Nb3Co20C6 (Fm-3m)

The starting structure is that of Nb3Fe20B6 (Fm-3m), with Fe replaced by Co, and B replaced by C.

Method
VASP relaxed the atoms and the lattice in PBE, with PBE PAW potentials (C, Co, Nb_pv), a 520 eV cutoff, Gaussian smearing of 0.1 eV and 5×5×5 k-points along the computed cell's own vectors. The spins are collinear and spin–orbit coupling is left out, so no moment has an orbital part. An atom's moment is the part within a sphere round it, so the atoms' moments needn't add up to the cell's. In a test, such moments on V to Ni lay typically 0.2 to 0.4 μB from measured ordered moments. In a test, a search of spin orders like the one below ended with antiparallel spins for three in four known antiferromagnets, and with parallel ones for seven in eight ferromagnets.

Computing times, on virtual CPUs of a shared Intel Xeon server
Method | k-points | Work | Runs | Total CPU time
PBE (VASP) | 5×5×5 | 1 cell of 29 atoms, relaxed | 4 | 6.5 h
A total includes any relaxation, mostly from another method's geometry, and further runs for band edges, spin states, other properties or references, whose cells and meshes can differ.

The PBE formation energy is against the pure elements, each relaxed by the same method, and has no fitted corrections. In a test on known compounds, such values lay typically 0.05 eV per atom from measured enthalpies, and over 0.18 in one case of ten. It doesn't show whether the crystal is stable against other compounds.

Structure
The crystal is cubic (Fm-3m). Its 29-atom cell in fractional coordinates:
a, b, c = 7.389, 7.389, 7.389 Å; α, β, γ = 60°, 60°, 60°
C 0.2724 0.2724 0.7276
C 0.7276 0.7276 0.2724
C 0.7276 0.2724 0.7276
C 0.2724 0.7276 0.2724
C 0.2724 0.7276 0.7276
C 0.7276 0.2724 0.2724
Co 0.3416 0.6584 0
Co 0.3416 0 0.6584
Co 0 0.6584 0.3416
Co 0.6147 0.156 0.6147
Co 0.3853 0.3853 0.844
Co 0.844 0.3853 0.3853
Co 0.3853 0.3853 0.3853
Co 0.156 0.6147 0.6147
Co 0.6147 0.6147 0.6147
Co 0.6147 0.6147 0.156
Co 0.3853 0.844 0.3853
Co 0.6584 0.3416 0
Co 0 0.3416 0.6584
Co 0.6584 0 0
Co 0 0 0.3416
Co 0 0 0.6584
Co 0 0.3416 0
Co 0.6584 0 0.3416
Co 0.3416 0 0
Co 0 0.6584 0
Nb 0.25 0.25 0.25
Nb 0.75 0.75 0.75
Nb 0 0 0

Spin moments in μB, in the same order of atoms:
PBE: −0.01 −0.01 −0.01 −0.01 −0.01 −0.01 1.00 1.00 1.00 0.18 0.18 0.18 0.18 0.18 0.18 0.18 0.18 1.00 1.00 1.00 1.00 1.00 1.00 1.00 1.00 1.00 −0.13 −0.13 −0.35

Results
Net spin moment of the 29-atom cell: PBE gives 12.59 μB
Formation energy: PBE gives 0.009 eV/atom
Volume: PBE gives 9.84 Å³ per atom

In PBE the state given has antiparallel spins that don't cancel, and no gap or one of under 0.1 eV. Its spins started with sizes of 2.5 μB on Co. The crystal was first relaxed from a start with parallel spins, and two other patterns of signs were then tried at that geometry. The first state is the one given. The nearest other had antiparallel spins that cancel, and lay 38 meV per atom of Co above it. An order that wasn't tried may lie lower. The relaxation kept the symmetry of the atoms and their starting spins. Any distortions of under 0.02 Å were then averaged out.